Relaxed structures: Hf3NbS8

One point defect at a time was put into Hf3NbS8: Hf vacancy (site 1 of 3); Nb-on-Hf antisite (site 1 of 3). The perfect cell has 24 atoms. Its lattice was held, and the atoms relaxed.

Hf3NbS8 (P2/m), relaxed in PBE+D3(BJ) (VASP):
{"group": "P2/m", "cell": {"a": 6.116, "b": 3.52, "c": 11.487, "beta": 90.14}, "sites": [["Hf", "1c", 0, 0, 0.5], ["Hf", "1e", 0.5, 0.5, 0], ["Hf", "1h", 0.5, 0.5, 0.5], ["Nb", "1a", 0, 0, 0], ["S", "2m", 0.3269, 0, 0.129], ["S", "2m", 0.3336, 0, 0.6295], ["S", "2n", 0.1614, 0.5, 0.8717], ["S", "2n", 0.1663, 0.5, 0.3706]]}

A neutral Hf vacancy (site 1 of 3) in Hf3NbS8 (P2/m), 24-atom cell, relaxed in PBE+D3(BJ) (VASP):
{"group": "C2/m", "cell": {"a": 12.232, "b": 7.04, "c": 13.001, "beta": 117.92}, "sites": [["Hf", "2d", 0, 0.5, 0.5], ["Hf", "4f", 0.25, 0.25, 0.5], ["Hf", "4g", 0, 0.251, 0], ["Nb", "4i", 0.2491, 0.5, 0.9973], ["S", "4i", 0.0964, 0, 0.3837], ["S", "4i", 0.1009, 0.5, 0.3683], ["S", "4i", 0.1514, 0.5, 0.1283], ["S", "4i", 0.1523, 0, 0.1295], ["S", "8j", 0.1058, 0.2491, 0.8715], ["S", "8j", 0.1532, 0.2642, 0.6323]]}

A neutral Nb-on-Hf antisite (site 1 of 3) in Hf3NbS8 (P2/m), 24-atom cell, relaxed in PBE+D3(BJ) (VASP):
{"group": "C2/m", "cell": {"a": 12.232, "b": 7.04, "c": 13.001, "beta": 117.92}, "sites": [["Hf", "2d", 0, 0.5, 0.5], ["Hf", "4f", 0.25, 0.25, 0.5], ["Hf", "4g", 0, 0.25, 0], ["Nb", "2c", 0, 0, 0.5], ["Nb", "4i", 0.2495, 0.5, 0.9993], ["S", "4i", 0.099, 0, 0.371], ["S", "4i", 0.102, 0.5, 0.3703], ["S", "4i", 0.1511, 0, 0.1293], ["S", "4i", 0.1512, 0.5, 0.129], ["S", "8j", 0.1052, 0.2495, 0.8716], ["S", "8j", 0.146, 0.2451, 0.629]]}
